Orthorhombic FeCoSi from first principles

The starting structure is Materials Project mp-1102660.

Method
VASP relaxed the atoms and the lattice in PBE, with PBE PAW potentials (Si, Fe_pv, Co), a 520 eV cutoff, Gaussian smearing of 0.1 eV and 6×7×4 k-points along the computed cell's own vectors. The spins are collinear and spin–orbit coupling is left out, so no moment has an orbital part. An atom's moment is the part within a sphere round it, so the atoms' moments needn't add up to the cell's. In a test, such moments on V to Ni lay typically 0.2 to 0.4 μB from measured ordered moments. In a test, a search of spin orders like the one below ended with antiparallel spins for three in four known antiferromagnets, and with parallel ones for seven in eight ferromagnets.

Computing times, on virtual CPUs of a shared server
Method | k-points | Work | Runs | Total CPU time
PBE (VASP) | 6×7×4 | 1 cell of 12 atoms, relaxed | 6 | 4 h
A total includes any relaxation, mostly from another method's geometry, and further runs for band edges, spin states, other properties or references, whose cells and meshes can differ.

The PBE formation energy is against the pure elements, each relaxed by the same method, and has no fitted corrections. In a test on known compounds, such values lay typically 0.05 eV per atom from measured enthalpies, and over 0.18 in one case of ten. It doesn't show whether the crystal is stable against other compounds.

Structure
The crystal is orthorhombic (Pnma). Its 12-atom cell in extended XYZ format, in Å:
12
Lattice="4.874 0 0 0 3.7829 0 0 0 7.1433" pbc="T T T"
Si 0.994 0.946 4.306
Si 3.431 0.946 6.409
Si 3.88 2.837 2.837
Si 1.443 2.837 0.734
Fe 0.213 0.946 1.927
Fe 2.65 0.946 1.645
Fe 4.661 2.837 5.216
Fe 2.224 2.837 5.498
Co 0.886 0.946 6.673
Co 3.323 0.946 4.042
Co 3.988 2.837 0.47
Co 1.551 2.837 3.102

Spin moments in μB, in the same order of atoms:
PBE: −0.06 −0.06 −0.06 −0.06 1.93 1.93 1.93 1.93 0.55 0.55 0.55 0.55

Results
Property | Method and value
Net spin moment of the 12-atom cell | PBE gives 9.50 μB
Formation energy | PBE gives −0.382 eV/atom
Volume | PBE gives 10.98 Å³ per atom

In PBE the state given has parallel spins, and no gap or one of under 0.1 eV. Its spins started with sizes of 3 μB on Fe and 2.5 μB on Co. The crystal was first relaxed from a start with parallel spins, and two other patterns of signs were then tried at that geometry. The first state is the one given. The nearest other had antiparallel spins that cancel, and lay 21 meV per atom of Co or Fe above it. An order that wasn't tried may lie lower. The relaxation kept the symmetry of the atoms and their starting spins. Any distortions of under 0.02 Å were then averaged out.